Relaxed structures: VMoC2

In VMoC2, every V atom was replaced by Ti, Cr or Hf. Each began in the structure of VMoC2, and the atoms and the lattice relaxed within its symmetry.

CrMoC2 (R-3m), spin-polarized, unstable to distortion according to a learned potential, relaxed in PBEsol (VASP):
{"group": "R-3m", "cell": {"a": 3.005, "c": 14.303}, "sites": [["C", "6c", 0, 0, 0.2441], ["Cr", "3b", 0, 0, 0.5], ["Mo", "3a", 0, 0, 0]]}

HfMoC2 (R-3m), unstable to distortion according to a learned potential, relaxed in PBEsol (VASP):
{"group": "R-3m", "cell": {"a": 3.144, "c": 15.483}, "sites": [["C", "6c", 0, 0, 0.2537], ["Hf", "3b", 0, 0, 0.5], ["Mo", "3a", 0, 0, 0]]}

TiMoC2 (R-3m), held on the lattice of VMoC2, relaxed in PBEsol (VASP):
{"group": "R-3m", "cell": {"a": 2.988, "c": 14.695}, "sites": [["C", "6c", 0, 0, 0.2483], ["Mo", "3a", 0, 0, 0], ["Ti", "3b", 0, 0, 0.5]]}
